Relaxed structures: Sc12TiAl3

In Sc12TiAl3, one Sc atom in 24 (site 1 of 5) was replaced by La or Ta. All runs used one cell of 32 atoms, in which the atoms and the lattice relaxed.

Sc12TiAl3 (P4/mmm), relaxed in SG4 (VASP):
{"group": "P4/mmm", "cell": {"a": 4.39, "c": 17.72}, "sites": [["Al", "1d", 0.5, 0.5, 0.5], ["Al", "2h", 0.5, 0.5, 0.2524], ["Sc", "1a", 0, 0, 0], ["Sc", "1b", 0, 0, 0.5], ["Sc", "2g", 0, 0, 0.2529], ["Sc", "4i", 0, 0.5, 0.1253], ["Sc", "4i", 0, 0.5, 0.3762], ["Ti", "1c", 0.5, 0.5, 0]]}

Sc12TiAl3 (P4/mmm), relaxed in HSE06 (our DFT code):
{"group": "P4/mmm", "cell": {"a": 4.444, "c": 18.034}, "sites": [["Al", "1d", 0.5, 0.5, 0.5], ["Al", "2h", 0.5, 0.5, 0.254], ["Sc", "1a", 0, 0, 0], ["Sc", "1b", 0, 0, 0.5], ["Sc", "2g", 0, 0, 0.2538], ["Sc", "4i", 0, 0.5, 0.1248], ["Sc", "4i", 0, 0.5, 0.3779], ["Ti", "1c", 0.5, 0.5, 0]]}

La substituting for Sc (site 1 of 5) in Sc12TiAl3 (P4/mmm), 1 in 24, relaxed in r2SCAN (our DFT code):
{"group": "I4/mmm", "cell": {"a": 6.264, "c": 36.203}, "sites": [["Al", "4d", 0, 0.5, 0.25], ["Al", "8g", 0, 0.5, 0.1277], ["La", "2a", 0, 0, 0], ["Sc", "2b", 0, 0, 0.5], ["Sc", "4e", 0, 0, 0.1276], ["Sc", "4e", 0, 0, 0.25], ["Sc", "4e", 0, 0, 0.3719], ["Sc", "16m", 0.2481, 0.2481, 0.4352], ["Sc", "16m", 0.2498, 0.2498, 0.189], ["Ti", "4c", 0, 0.5, 0]]}

La substituting for Sc (site 1 of 5) in Sc12TiAl3 (P4/mmm), 1 in 24, relaxed in PBEsol (our DFT code):
{"group": "I4/mmm", "cell": {"a": 6.189, "c": 35.629}, "sites": [["Al", "4d", 0, 0.5, 0.25], ["Al", "8g", 0, 0.5, 0.1272], ["La", "2a", 0, 0, 0], ["Sc", "2b", 0, 0, 0.5], ["Sc", "4e", 0, 0, 0.1272], ["Sc", "4e", 0, 0, 0.2499], ["Sc", "4e", 0, 0, 0.3725], ["Sc", "16m", 0.2484, 0.2484, 0.4356], ["Sc", "16m", 0.25, 0.25, 0.3115], ["Ti", "4c", 0, 0.5, 0]]}

La substituting for Sc (site 1 of 5) in Sc12TiAl3 (P4/mmm), 1 in 24, relaxed in SG4 (VASP):
{"group": "I4/mmm", "cell": {"a": 6.211, "c": 35.746}, "sites": [["Al", "4d", 0, 0.5, 0.25], ["Al", "8g", 0, 0.5, 0.1273], ["La", "2a", 0, 0, 0], ["Sc", "2b", 0, 0, 0.5], ["Sc", "4e", 0, 0, 0.1272], ["Sc", "4e", 0, 0, 0.25], ["Sc", "4e", 0, 0, 0.3725], ["Sc", "16m", 0.2485, 0.2485, 0.4356], ["Sc", "16m", 0.25, 0.25, 0.1886], ["Ti", "4c", 0, 0.5, 0]]}

La substituting for Sc (site 1 of 5) in Sc12TiAl3 (P4/mmm), 1 in 24, relaxed in HSE06 (our DFT code):
{"group": "I4/mmm", "cell": {"a": 6.29, "c": 36.385}, "sites": [["Al", "4d", 0, 0.5, 0.25], ["Al", "8g", 0, 0.5, 0.128], ["La", "2a", 0, 0, 0], ["Sc", "2b", 0, 0, 0.5], ["Sc", "4e", 0, 0, 0.1275], ["Sc", "4e", 0, 0, 0.25], ["Sc", "4e", 0, 0, 0.372], ["Sc", "16m", 0.2481, 0.2481, 0.4359], ["Sc", "16m", 0.2496, 0.2496, 0.1893], ["Ti", "4c", 0, 0.5, 0]]}

Ta substituting for Sc (site 1 of 5) in Sc12TiAl3 (P4/mmm), 1 in 24, relaxed in r2SCAN (our DFT code):
{"group": "I4/mmm", "cell": {"a": 6.243, "c": 35.588}, "sites": [["Al", "4d", 0, 0.5, 0.25], ["Al", "8g", 0, 0.5, 0.1256], ["Sc", "2b", 0, 0, 0.5], ["Sc", "4e", 0, 0, 0.1264], ["Sc", "4e", 0, 0, 0.2498], ["Sc", "4e", 0, 0, 0.3743], ["Sc", "16m", 0.2458, 0.2458, 0.0609], ["Sc", "16m", 0.2495, 0.2495, 0.3122], ["Ta", "2a", 0, 0, 0], ["Ti", "4c", 0, 0.5, 0]]}

Ta substituting for Sc (site 1 of 5) in Sc12TiAl3 (P4/mmm), 1 in 24, relaxed in PBEsol (our DFT code):
{"group": "I4/mmm", "cell": {"a": 6.167, "c": 35.107}, "sites": [["Al", "4d", 0, 0.5, 0.25], ["Al", "8g", 0, 0.5, 0.1253], ["Sc", "2b", 0, 0, 0.5], ["Sc", "4e", 0, 0, 0.1259], ["Sc", "4e", 0, 0, 0.2499], ["Sc", "4e", 0, 0, 0.3746], ["Sc", "16m", 0.246, 0.246, 0.0606], ["Sc", "16m", 0.2497, 0.2497, 0.3125], ["Ta", "2a", 0, 0, 0], ["Ti", "4c", 0, 0.5, 0]]}

Ta substituting for Sc (site 1 of 5) in Sc12TiAl3 (P4/mmm), 1 in 24, relaxed in SG4 (VASP):
{"group": "I4/mmm", "cell": {"a": 6.188, "c": 35.216}, "sites": [["Al", "4d", 0, 0.5, 0.25], ["Al", "8g", 0, 0.5, 0.1253], ["Sc", "2b", 0, 0, 0.5], ["Sc", "4e", 0, 0, 0.1259], ["Sc", "4e", 0, 0, 0.2499], ["Sc", "4e", 0, 0, 0.3746], ["Sc", "16m", 0.246, 0.246, 0.0607], ["Sc", "16m", 0.2496, 0.2496, 0.3125], ["Ta", "2a", 0, 0, 0], ["Ti", "4c", 0, 0.5, 0]]}

Ta substituting for Sc (site 1 of 5) in Sc12TiAl3 (P4/mmm), 1 in 24, relaxed in HSE06 (our DFT code):
{"group": "I4/mmm", "cell": {"a": 6.268, "c": 35.75}, "sites": [["Al", "4d", 0, 0.5, 0.25], ["Al", "8g", 0, 0.5, 0.1259], ["Sc", "2b", 0, 0, 0.5], ["Sc", "4e", 0, 0, 0.1264], ["Sc", "4e", 0, 0, 0.2499], ["Sc", "4e", 0, 0, 0.3742], ["Sc", "16m", 0.2462, 0.2462, 0.0604], ["Sc", "16m", 0.2496, 0.2496, 0.3119], ["Ta", "2a", 0, 0, 0], ["Ti", "4c", 0, 0.5, 0]]}
